Relaxed structures: MnCo2Sn

In MnCo2Sn, one Sn atom in 8 was replaced by Cr or Nb. All runs used one cell of 32 atoms, in which the atoms and the lattice relaxed.

Cr substituting for Sn in MnCo2Sn (Fm-3m), 1 in 8, spin-polarized, relaxed in r2SCAN (doubtful):
{"group": "Fm-3m", "cell": {"a": 11.856}, "sites": [["Co", "32f", 0.1182, 0.1182, 0.3818], ["Co", "32f", 0.1251, 0.1251, 0.1251], ["Cr", "4b", 0, 0, 0.5], ["Mn", "8c", 0.25, 0.25, 0.25], ["Mn", "24e", 0, 0, 0.2497], ["Sn", "4a", 0, 0, 0], ["Sn", "24d", 0, 0.25, 0.25]]}

Cr substituting for Sn in MnCo2Sn (Fm-3m), 1 in 8, spin-polarized, relaxed in PBEsol:
{"group": "Fm-3m", "cell": {"a": 11.741}, "sites": [["Co", "32f", 0.1186, 0.1186, 0.3814], ["Co", "32f", 0.1251, 0.1251, 0.1251], ["Cr", "4b", 0, 0, 0.5], ["Mn", "8c", 0.25, 0.25, 0.25], ["Mn", "24e", 0, 0, 0.2518], ["Sn", "4a", 0, 0, 0], ["Sn", "24d", 0, 0.25, 0.25]]}

Nb substituting for Sn in MnCo2Sn (Fm-3m), 1 in 8, spin-polarized, relaxed in r2SCAN:
{"group": "Fm-3m", "cell": {"a": 11.904}, "sites": [["Co", "32f", 0.1221, 0.1221, 0.3779], ["Co", "32f", 0.125, 0.125, 0.125], ["Mn", "8c", 0.25, 0.25, 0.25], ["Mn", "24e", 0, 0, 0.2492], ["Nb", "4b", 0, 0, 0.5], ["Sn", "4a", 0, 0, 0], ["Sn", "24d", 0, 0.25, 0.25]]}

Nb substituting for Sn in MnCo2Sn (Fm-3m), 1 in 8, spin-polarized, relaxed in PBEsol:
{"group": "Fm-3m", "cell": {"a": 11.801}, "sites": [["Co", "32f", 0.1219, 0.1219, 0.3781], ["Co", "32f", 0.125, 0.125, 0.125], ["Mn", "8c", 0.25, 0.25, 0.25], ["Mn", "24e", 0, 0, 0.2495], ["Nb", "4b", 0, 0, 0.5], ["Sn", "4a", 0, 0, 0], ["Sn", "24d", 0, 0.25, 0.25]]}
